Relaxed structures: YSc2GaN4

The Sc and Y atoms of YSc2GaN4 were arranged in different patterns on the sites that they share. All patterns used one cell of 16 atoms with 6 of these sites, and the atoms and the lattice relaxed.

YSc2GaN4 (R3m), R3m order with 20% unlike pairs, relaxed in PBE (VASP):
{"group": "R3m", "cell": {"a": 3.248, "c": 31.178}, "sites": [["Ga", "3a", 0, 0, 0.2521], ["N", "3a", 0, 0, 0.1227], ["N", "3a", 0, 0, 0.3729], ["N", "3a", 0, 0, 0.6242], ["N", "3a", 0, 0, 0.8815], ["Sc", "3a", 0, 0, 0.7471], ["Sc", "3a", 0, 0, 0.9972], ["Y", "3a", 0, 0, 0.5023]]}

YSc2GaN4 (R-3m), R-3m order with 40% unlike pairs, relaxed in PBE (VASP):
{"group": "R-3m", "cell": {"a": 3.246, "c": 31.242}, "sites": [["Ga", "3a", 0, 0, 0], ["N", "6c", 0, 0, 0.12], ["N", "6c", 0, 0, 0.3714], ["Sc", "6c", 0, 0, 0.2551], ["Y", "3b", 0, 0, 0.5]]}

YSc2GaN4 (R3m), R3m order with 30% unlike pairs, relaxed in PBE (VASP):
{"group": "R3m", "cell": {"a": 3.247, "c": 62.42}, "sites": [["Ga", "3a", 0, 0, 0.1267], ["Ga", "3a", 0, 0, 0.6265], ["N", "3a", 0, 0, 0.0667], ["N", "3a", 0, 0, 0.1868], ["N", "3a", 0, 0, 0.3124], ["N", "3a", 0, 0, 0.4411], ["N", "3a", 0, 0, 0.5617], ["N", "3a", 0, 0, 0.6867], ["N", "3a", 0, 0, 0.8125], ["N", "3a", 0, 0, 0.9411], ["Sc", "3a", 0, 0, 0.4992], ["Sc", "3a", 0, 0, 0.7542], ["Sc", "3a", 0, 0, 0.8741], ["Sc", "3a", 0, 0, 0.999], ["Y", "3a", 0, 0, 0.2517], ["Y", "3a", 0, 0, 0.3766]]}
